Relaxed structures from a DFT study of Ti on Zn's site in ZnO (P63mc)

They can include metastable forms and reference structures, such as a clean host or a free molecule. Learned potentials proposed many of the starting structures, and made any amorphous part.

A periodic cell (O36TiZn35, charge +2), relaxed in r2SCAN:
72
Lattice="9.7064 0 0 4.8532 8.406 0 0 0 10.4233" pbc="T T T"
Zn 3.303 1.898 0.011
Zn 6.422 1.899 0.009
Zn 8.046 4.715 0.01
Zn 11.384 4.708 0.012
Zn 6.493 7.406 0.008
Zn 12.946 7.408 0.011
Zn 9.719 7.477 0.023
O 9.711 1.867 1.83
O 3.227 1.866 1.964
O 6.481 1.865 1.963
O 4.855 4.668 1.963
O 8.093 4.661 1.963
O 11.322 4.659 1.966
O 6.468 7.475 1.961
O 9.707 7.47 1.986
O 12.948 7.477 1.965
Zn 1.676 0.894 2.645
Zn 4.852 0.93 2.619
Zn 8.031 0.897 2.648
Zn 3.246 3.737 2.62
Zn 6.461 3.735 2.62
Zn 9.705 3.8 2.648
Zn 4.852 6.524 2.62
Zn 8.09 6.534 2.623
Zn 11.322 6.534 2.62
O 1.614 0.944 4.587
O 4.862 0.941 4.583
O 8.113 0.947 4.588
O 3.245 3.74 4.585
O 6.482 3.736 4.584
O 9.716 3.726 4.59
O 4.86 6.546 4.585
O 8.095 6.54 4.588
O 11.336 6.541 4.584
Zn 3.254 1.879 5.207
Zn 6.474 1.876 5.211
Zn 9.72 1.874 5.246
Zn 4.867 4.676 5.206
Zn 8.089 4.676 5.212
Zn 11.345 4.68 5.209
Zn 6.478 7.467 5.212
Zn 9.718 7.478 5.202
Zn 12.951 7.469 5.212
O 3.239 1.869 7.196
O 6.471 1.868 7.198
O 9.709 1.864 7.249
O 4.856 4.67 7.184
O 8.09 4.667 7.2
O 11.327 4.668 7.197
O 6.474 7.471 7.199
O 9.71 7.47 7.178
O 12.943 7.471 7.199
Zn 1.647 0.918 7.737
Zn 8.063 0.919 7.737
Zn 9.709 3.76 7.734
Zn 4.853 0.921 7.79
Zn 3.247 3.74 7.798
Zn 6.462 3.739 7.799
Zn 4.854 6.527 7.797
Zn 8.1 6.539 7.788
Zn 11.316 6.539 7.792
O 4.861 0.928 9.78
O 1.528 0.998 9.833
O 8.186 0.988 9.831
O 9.718 3.624 9.832
O 3.238 3.735 9.784
O 6.489 3.736 9.783
O 8.111 6.547 9.777
O 11.325 6.543 9.783
O 4.864 6.552 9.782
Ti 9.704 1.87 10.41
Zn 4.865 4.676 10.416

A periodic cell (O70TiZn69, charge +2), relaxed in r2SCAN:
140
Lattice="9.7064 5.604 -5.2116 3.2355 11.208 5.2116 11.3242 -2.802 5.2116" pbc="T T T"
O 9.709 7.473 -3.397
O 8.103 4.683 -3.256
O 11.312 4.683 -3.257
Zn 6.474 3.729 -2.618
Zn 9.709 3.72 -2.599
Zn 8.036 6.506 -2.573
Zn 11.381 6.504 -2.572
O 1.518 0.992 -0.601
O 6.473 3.739 -0.647
O 9.708 3.746 -0.632
O 12.937 3.741 -0.637
O 16.186 3.732 -0.646
O 8.102 6.545 -0.639
O 14.555 6.541 -0.645
O 11.317 6.551 -0.638
O 9.715 9.327 -0.637
O 12.946 9.341 -0.635
O 11.327 12.134 -0.645
Zn 3.307 1.892 0.001
Zn 6.476 1.873 -0.016
Zn 9.7 1.878 -0.012
Zn 12.948 1.877 -0.01
Zn 4.865 4.675 -0.013
Zn 8.087 4.667 0.003
Zn 11.327 4.674 0.004
Zn 14.553 4.676 -0.019
Zn 17.729 4.699 0.003
Zn 6.467 7.471 0.003
Zn 9.708 7.472 0.028
Zn 12.952 7.482 0.011
Zn 16.164 7.479 -0.013
Zn 8.094 10.273 0.004
Zn 11.34 10.276 0.011
Zn 14.566 10.276 -0.002
Zn 12.944 13.058 -0.013
O 4.837 -0.931 1.968
O 3.215 1.871 1.953
O 6.456 1.871 1.96
O 9.7 1.871 1.983
O 12.95 1.874 1.985
O 16.192 1.875 1.958
O 1.612 4.648 1.953
O 4.845 4.665 1.958
O 8.083 4.671 1.97
O 11.326 4.677 1.973
O 14.569 4.676 1.959
O 17.814 4.674 1.957
O 6.469 7.466 1.97
O 9.703 7.47 1.988
O 12.942 7.474 1.98
O 16.182 7.472 1.966
O 19.419 7.453 1.956
O 8.096 10.271 1.973
O 11.326 10.273 1.98
O 14.557 10.272 1.98
O 17.79 10.264 1.97
O 9.717 13.081 1.957
O 12.945 13.079 1.966
O 16.166 13.076 1.97
Zn 11.326 0.961 2.507
Zn 4.851 0.933 2.594
Zn 8.067 0.943 2.578
Zn 14.581 0.945 2.582
Zn 3.247 3.74 2.613
Zn 6.465 3.739 2.594
Zn 16.173 3.739 2.594
Zn 9.703 3.752 2.587
Zn 12.95 3.758 2.584
Zn 4.853 6.53 2.593
Zn 8.083 6.534 2.607
Zn 11.327 6.544 2.61
Zn 14.561 6.543 2.598
Zn 17.782 6.546 2.613
Zn 21.031 6.603 2.64
Zn 6.484 9.328 2.586
Zn 9.714 9.339 2.61
Zn 12.943 9.34 2.614
Zn 16.171 9.339 2.611
Zn 19.401 9.341 2.6
Zn 8.113 12.137 2.582
Zn 11.33 12.14 2.598
Zn 14.557 12.134 2.612
Zn 17.781 12.133 2.594
Zn 16.174 14.931 2.6
O 9.805 -1.814 4.61
O 11.327 0.819 4.61
O 8.096 0.93 4.563
O 14.551 0.927 4.563
O 6.473 3.734 4.569
O 9.715 3.732 4.567
O 12.935 3.733 4.564
O 16.181 3.734 4.566
O 4.854 6.538 4.569
O 8.088 6.537 4.581
O 11.328 6.539 4.587
O 14.563 6.534 4.579
O 17.805 6.533 4.58
O 3.236 9.346 4.561
O 6.473 9.348 4.566
O 9.71 9.342 4.587
O 12.949 9.344 4.602
O 16.181 9.336 4.599
O 19.417 9.332 4.574
O 8.083 12.136 4.563
O 11.323 12.146 4.579
O 14.558 12.145 4.6
O 17.79 12.138 4.578
O 21.031 12.148 4.565
Ti 11.319 -0.934 5.184
Zn 9.647 1.914 5.212
Zn 13 1.915 5.213
Zn 8.082 4.673 5.203
Zn 11.323 4.679 5.205
Zn 14.567 4.671 5.196
Zn 6.471 7.463 5.204
Zn 9.703 7.47 5.205
Zn 12.947 7.468 5.2
Zn 16.183 7.46 5.199
Zn 4.863 10.196 5.211
Zn 8.097 10.267 5.205
Zn 11.324 10.28 5.2
Zn 14.566 10.276 5.201
Zn 17.807 10.273 5.201
Zn 21.035 10.262 5.191
Zn 22.64 13 5.213
Zn 19.403 13.069 5.192
O 11.32 4.652 7.18
O 14.555 4.655 7.171
O 9.695 7.466 7.185
O 12.937 7.462 7.196
O 16.177 7.465 7.194
O 11.314 10.275 7.197
O 14.56 10.273 7.229
O 17.805 10.277 7.196
Zn 12.916 9.325 7.719
Zn 16.203 9.326 7.72
Zn 12.941 3.732 7.806
Zn 11.305 6.52 7.793
Zn 14.556 6.514 7.788
Zn 9.683 9.332 7.794

A periodic cell (O36TiZn35, charge +2), relaxed in HSE06:
72
Lattice="9.7064 0 0 4.8532 8.406 0 0 0 10.4233" pbc="T T T"
Zn 3.302 1.902 0.014
Zn 6.419 1.901 0.013
Zn 8.04 4.709 0.014
Zn 11.388 4.708 0.014
Zn 6.484 7.406 0.014
Zn 12.945 7.407 0.013
Zn 9.714 7.475 0.015
O 9.709 1.866 1.817
O 3.23 1.867 1.966
O 6.483 1.868 1.966
O 4.857 4.67 1.96
O 8.097 4.662 1.966
O 11.323 4.661 1.966
O 6.471 7.479 1.965
O 9.71 7.471 1.979
O 12.95 7.478 1.966
Zn 1.681 0.898 2.645
Zn 4.856 0.929 2.616
Zn 8.029 0.896 2.647
Zn 3.249 3.74 2.617
Zn 6.464 3.74 2.617
Zn 9.709 3.803 2.645
Zn 4.856 6.525 2.617
Zn 8.095 6.538 2.617
Zn 11.324 6.538 2.615
O 1.615 0.942 4.587
O 4.861 0.94 4.582
O 8.105 0.941 4.588
O 3.24 3.737 4.583
O 6.481 3.738 4.583
O 9.713 3.726 4.587
O 4.862 6.543 4.583
O 8.093 6.539 4.583
O 11.335 6.538 4.582
Zn 3.252 1.878 5.208
Zn 6.469 1.878 5.21
Zn 9.714 1.87 5.225
Zn 4.861 4.673 5.203
Zn 8.086 4.677 5.21
Zn 11.342 4.678 5.209
Zn 6.478 7.464 5.21
Zn 9.715 7.475 5.199
Zn 12.951 7.463 5.209
O 3.236 1.866 7.2
O 6.477 1.866 7.201
O 9.709 1.866 7.232
O 4.857 4.67 7.183
O 8.096 4.668 7.202
O 11.325 4.668 7.201
O 6.475 7.475 7.202
O 9.711 7.472 7.18
O 12.946 7.473 7.201
Zn 1.638 0.924 7.736
Zn 8.074 0.922 7.735
Zn 9.711 3.753 7.734
Zn 4.856 0.923 7.793
Zn 3.248 3.74 7.797
Zn 6.466 3.74 7.798
Zn 4.857 6.527 7.798
Zn 8.101 6.542 7.793
Zn 11.319 6.542 7.794
O 4.859 0.93 9.787
O 1.514 1.005 9.845
O 8.202 0.998 9.844
O 9.718 3.607 9.844
O 3.235 3.734 9.785
O 6.487 3.734 9.785
O 8.102 6.543 9.786
O 11.325 6.542 9.787
O 4.861 6.55 9.785
Ti 9.708 1.868 10.416
Zn 4.861 4.673 10.412

A periodic cell (O36TiZn35, charge +1, net moment 1 μB), relaxed in HSE06:
72
Lattice="9.7064 0 0 4.8532 8.406 0 0 0 10.4233" pbc="T T T"
Zn 3.301 1.9 0.014
Zn 6.417 1.9 0.014
Zn 8.04 4.71 0.013
Zn 11.384 4.706 0.014
Zn 6.484 7.405 0.013
Zn 12.944 7.406 0.013
Zn 9.714 7.474 0.017
O 9.711 1.867 1.814
O 3.232 1.869 1.967
O 6.484 1.869 1.967
O 4.858 4.671 1.962
O 8.098 4.663 1.965
O 11.324 4.662 1.967
O 6.472 7.479 1.965
O 9.712 7.473 1.982
O 12.951 7.479 1.966
Zn 1.681 0.899 2.644
Zn 4.857 0.931 2.616
Zn 8.031 0.898 2.646
Zn 3.249 3.742 2.617
Zn 6.465 3.742 2.617
Zn 9.71 3.804 2.645
Zn 4.857 6.527 2.616
Zn 8.096 6.539 2.615
Zn 11.326 6.538 2.615
O 1.613 0.941 4.586
O 4.859 0.94 4.583
O 8.104 0.94 4.588
O 3.239 3.736 4.584
O 6.479 3.737 4.584
O 9.712 3.725 4.587
O 4.859 6.542 4.583
O 8.092 6.538 4.582
O 11.334 6.537 4.582
Zn 3.25 1.877 5.21
Zn 6.469 1.877 5.211
Zn 9.713 1.869 5.229
Zn 4.86 4.673 5.203
Zn 8.086 4.677 5.21
Zn 11.341 4.676 5.21
Zn 6.477 7.463 5.21
Zn 9.714 7.474 5.199
Zn 12.95 7.463 5.211
O 3.238 1.867 7.199
O 6.478 1.867 7.201
O 9.711 1.866 7.232
O 4.858 4.67 7.183
O 8.097 4.669 7.2
O 11.327 4.668 7.2
O 6.477 7.475 7.2
O 9.712 7.473 7.178
O 12.947 7.474 7.201
Zn 1.64 0.923 7.738
Zn 8.075 0.923 7.738
Zn 9.711 3.754 7.736
Zn 4.857 0.923 7.794
Zn 3.248 3.741 7.799
Zn 6.467 3.741 7.799
Zn 4.858 6.527 7.798
Zn 8.102 6.543 7.793
Zn 11.319 6.542 7.794
O 4.858 0.929 9.786
O 1.513 1.004 9.842
O 8.203 1 9.844
O 9.715 3.603 9.842
O 3.234 3.733 9.785
O 6.486 3.734 9.785
O 4.86 6.55 9.785
O 8.103 6.543 9.783
O 11.323 6.541 9.786
Ti 9.712 1.865 10.414
Zn 4.86 4.673 10.413

A periodic cell (O36TiZn35, charge +1, net moment 1 μB), relaxed in HSE06:
72
Lattice="9.7064 0 0 4.8532 8.406 0 0 0 10.4233" pbc="T T T"
Zn 3.288 1.9 0.013
Zn 6.428 1.896 0.016
Zn 11.362 4.691 0.007
Zn 12.934 7.426 0.012
Zn 6.502 7.453 -0.001
Zn 9.717 7.478 0.003
O 9.693 1.842 1.904
O 3.229 1.866 1.979
O 6.473 1.865 1.981
O 4.862 4.672 1.967
O 8.102 4.659 1.965
O 11.321 4.653 1.973
O 6.477 7.476 1.966
O 9.712 7.471 1.974
O 12.942 7.468 1.978
Zn 1.631 0.919 2.629
Zn 4.85 0.927 2.617
Zn 8.058 0.91 2.64
Zn 3.249 3.74 2.608
Zn 6.472 3.739 2.609
Zn 9.706 3.733 2.62
Zn 4.859 6.534 2.609
Zn 8.096 6.531 2.605
Zn 11.319 6.525 2.611
O 1.615 0.941 4.594
O 4.86 0.937 4.587
O 8.101 0.937 4.6
O 3.249 3.742 4.58
O 6.479 3.739 4.581
O 9.714 3.72 4.587
O 4.861 6.543 4.582
O 8.097 6.538 4.578
O 11.333 6.538 4.583
Zn 3.248 1.879 5.2
Zn 6.472 1.877 5.208
Zn 9.711 1.865 5.243
Zn 4.865 4.676 5.21
Zn 8.094 4.673 5.2
Zn 11.339 4.671 5.198
Zn 6.481 7.468 5.204
Zn 9.715 7.474 5.203
Zn 12.949 7.465 5.211
O 3.245 1.876 7.184
O 6.473 1.871 7.194
O 9.706 1.858 7.246
O 4.862 4.675 7.192
O 8.096 4.671 7.184
O 11.334 4.671 7.181
O 6.48 7.476 7.191
O 9.712 7.474 7.183
O 12.945 7.473 7.198
Zn 1.653 0.927 7.773
Zn 4.855 0.931 7.803
Zn 8.063 0.921 7.785
Zn 3.246 3.742 7.809
Zn 6.476 3.741 7.808
Zn 9.716 3.76 7.768
Zn 4.861 6.538 7.807
Zn 8.1 6.539 7.799
Zn 11.322 6.535 7.801
O 4.859 0.936 9.789
O 8.09 0.945 9.84
O 1.626 0.979 9.805
O 6.492 3.745 9.793
O 9.74 3.705 9.785
O 3.257 3.752 9.793
O 8.105 6.541 9.785
O 11.326 6.537 9.787
O 4.868 6.569 9.792
Ti 9.701 1.854 10.355
Zn 4.876 4.692 10.416
Zn 8.094 4.692 10.421

A periodic cell (O36TiZn35, charge +2), relaxed in DD-RSH-CAM:
72
Lattice="9.7064 0 0 4.8532 8.406 0 0 0 10.4233" pbc="T T T"
Zn 3.301 1.903 0.015
Zn 6.419 1.902 0.014
Zn 8.038 4.707 0.015
Zn 11.389 4.706 0.015
Zn 6.481 7.405 0.015
Zn 12.947 7.406 0.015
Zn 9.714 7.474 0.013
O 9.71 1.867 1.809
O 3.232 1.868 1.968
O 6.482 1.868 1.968
O 4.857 4.67 1.962
O 8.096 4.663 1.967
O 11.325 4.662 1.968
O 6.472 7.478 1.967
O 9.71 7.471 1.979
O 12.95 7.477 1.968
Zn 1.683 0.897 2.641
Zn 4.856 0.929 2.616
Zn 8.028 0.896 2.642
Zn 3.249 3.741 2.617
Zn 6.464 3.741 2.616
Zn 9.71 3.806 2.641
Zn 4.857 6.526 2.617
Zn 8.096 6.539 2.617
Zn 11.324 6.538 2.615
O 1.614 0.941 4.585
O 4.86 0.939 4.584
O 8.104 0.941 4.586
O 3.24 3.737 4.585
O 6.48 3.737 4.585
O 9.713 3.726 4.585
O 4.861 6.543 4.585
O 8.093 6.538 4.585
O 11.334 6.538 4.584
Zn 3.252 1.877 5.207
Zn 6.469 1.877 5.208
Zn 9.713 1.87 5.221
Zn 4.861 4.673 5.204
Zn 8.086 4.677 5.208
Zn 11.342 4.677 5.207
Zn 6.477 7.463 5.208
Zn 9.714 7.475 5.201
Zn 12.95 7.463 5.208
O 3.236 1.866 7.201
O 6.478 1.866 7.202
O 9.71 1.867 7.229
O 4.858 4.67 7.186
O 8.097 4.668 7.202
O 11.325 4.668 7.201
O 6.476 7.476 7.202
O 9.711 7.472 7.183
O 12.946 7.475 7.202
Zn 1.637 0.925 7.731
Zn 8.077 0.925 7.731
Zn 9.711 3.752 7.73
Zn 4.857 0.924 7.793
Zn 3.248 3.74 7.797
Zn 6.467 3.74 7.798
Zn 4.857 6.528 7.797
Zn 8.101 6.542 7.793
Zn 11.32 6.542 7.794
O 4.86 0.931 9.79
O 1.508 1.007 9.847
O 8.21 1.002 9.846
O 9.717 3.599 9.847
O 3.235 3.734 9.787
O 6.485 3.734 9.788
O 4.86 6.549 9.788
O 8.1 6.541 9.789
O 11.326 6.541 9.789
Ti 9.708 1.869 10.415
Zn 4.86 4.672 10.413

A periodic cell (O36TiZn35, charge +1, net moment 1 μB), relaxed in DD-RSH-CAM:
72
Lattice="9.7064 0 0 4.8532 8.406 0 0 0 10.4233" pbc="T T T"
Zn 3.288 1.896 0.011
Zn 6.43 1.892 0.015
Zn 11.362 4.693 0.006
Zn 12.936 7.43 0.012
Zn 6.499 7.454 0.001
Zn 9.717 7.478 0.002
O 9.694 1.847 1.904
O 3.23 1.867 1.979
O 6.473 1.866 1.982
O 4.861 4.672 1.967
O 8.101 4.66 1.967
O 11.321 4.656 1.974
O 6.476 7.476 1.969
O 9.711 7.47 1.975
O 12.943 7.468 1.979
Zn 1.632 0.92 2.625
Zn 4.851 0.927 2.613
Zn 8.06 0.912 2.635
Zn 3.248 3.74 2.606
Zn 6.472 3.74 2.607
Zn 9.707 3.738 2.62
Zn 4.859 6.533 2.608
Zn 8.096 6.533 2.604
Zn 11.32 6.528 2.61
O 1.615 0.941 4.592
O 4.86 0.936 4.585
O 8.1 0.938 4.598
O 3.247 3.74 4.58
O 6.48 3.739 4.582
O 9.714 3.72 4.589
O 4.862 6.543 4.584
O 8.097 6.538 4.579
O 11.332 6.537 4.583
Zn 3.248 1.877 5.2
Zn 6.471 1.876 5.207
Zn 9.711 1.865 5.24
Zn 4.864 4.675 5.208
Zn 8.094 4.673 5.2
Zn 11.338 4.671 5.198
Zn 6.481 7.468 5.203
Zn 9.715 7.474 5.204
Zn 12.949 7.465 5.208
O 3.245 1.875 7.187
O 6.475 1.871 7.195
O 9.707 1.861 7.249
O 4.863 4.677 7.191
O 8.095 4.671 7.187
O 11.335 4.67 7.184
O 6.48 7.474 7.191
O 9.712 7.473 7.186
O 12.945 7.472 7.197
Zn 1.652 0.925 7.769
Zn 4.856 0.932 7.801
Zn 8.064 0.92 7.78
Zn 3.249 3.743 7.807
Zn 6.475 3.741 7.807
Zn 9.716 3.762 7.767
Zn 4.861 6.539 7.807
Zn 8.1 6.539 7.8
Zn 11.324 6.536 7.801
O 4.86 0.935 9.789
O 1.618 0.984 9.804
O 8.099 0.951 9.837
O 3.252 3.748 9.794
O 6.493 3.742 9.794
O 9.74 3.697 9.789
O 8.104 6.542 9.787
O 11.327 6.539 9.788
O 4.868 6.565 9.795
Ti 9.698 1.846 10.369
Zn 4.873 4.688 10.415
Zn 8.092 4.692 10.421
